Computed properties of NbWRuCu (Pmm2)

NbWRuCu was modelled from NbWIrCu (Pmm2; itself made from WIr by substitution) by replacing Ir by Ru.

Structure relaxed by r2SCAN in a DFT program. Relaxed separately: PBEsol.

Computing times, on virtual CPUs of a shared AMD EPYC server
Method | k-points | One run
r2SCAN | 14×9×8 | 68 s on 1 CPU
PBEsol | 14×9×8 | 57 s on 1 CPU
r2SCAN+SOC | 14×9×8 | 3.1 min on 1 CPU
HSE06 | 11×7×7 | 42 s on 4 CPUs
HISS | 11×7×7 | 49 s on 4 CPUs
One run is the wall time to compute the 4-atom cell from scratch, at fixed geometry with those k-points, plus any analysis of its bands, orbitals and charges, which differs between methods.

A machine-learned potential finds that this structure, once disturbed, distorts and gains at least 14 meV per atom. The plasma energy is the unscreened one, from the bands' slopes on the Fermi surface, which was sampled on a fine grid of its own, and not on the k-mesh. It is not the plasmon's energy, which is shifted by transitions between bands. Among metals that have been measured, Drude fits to optical data mostly come within 10% of such values for simple and noble metals. They are up to about 40% lower for transition metals and their compounds, and lower still for strongly correlated ones. The mean over directions is a root mean square. Spin-orbit coupling can matter with W: in tests on metals with 5d elements, it lowered the plasma energy by 5% typically and 17% at most. The product ρλ of resistivity and mean free path follows from the Fermi surface alone, which was sampled on a fine grid of its own, and not on the k-mesh. It assumes one mean free path λ for all electrons, and gives neither ρ nor λ by itself. The smaller it is, the less resistivity a thin film's or wire's surfaces add. As a guide to real films it is rough: among metals that have been measured, fits to resistivity against thickness match it for some, and are larger for most, at times tenfold. The mean over directions is a harmonic one. Spin-orbit coupling can matter with W: in tests on W and Pt, it raised ρλ by 10 to 25%.

data_NbWRuCu
_symmetry_space_group_name_H-M 'Pmm2'
_symmetry_Int_Tables_number 25
_cell_length_a 2.838
_cell_length_b 4.409
_cell_length_c 4.704
_cell_angle_alpha 90
_cell_angle_beta 90
_cell_angle_gamma 90
loop_
_atom_site_label
_atom_site_fract_x
_atom_site_fract_y
_atom_site_fract_z
Cu1 0.5 0.5 0.3256
Nb1 0 0 0.1883
W1 0 0.5 0.8154
Ru1 0.5 0 0.6707

At 0 K, PBEsol finds no imaginary vibration at the zone centre, though the machine-learned potential PET-OMat-S finds it unstable against strain. In r2SCAN it is unstable against its elements.

Formation energy (eV/atom): r2SCAN gives 0.096, PBEsol gives 0.083
Volume per atom (Å³): r2SCAN gives 14.72, PBEsol gives 14.48
Drude plasma energy (mean over directions), in eV: r2SCAN gives 4.76, PBEsol gives 4.77
Resistivity times mean free path, ρλ (mean over directions), in 10⁻¹⁶ Ω m²: r2SCAN gives 9.9, PBEsol gives 9.6

It has no band gap in r2SCAN, and the states at the Fermi level are mainly W d, Nb d and Ru d. It has none in HSE06 or HISS either.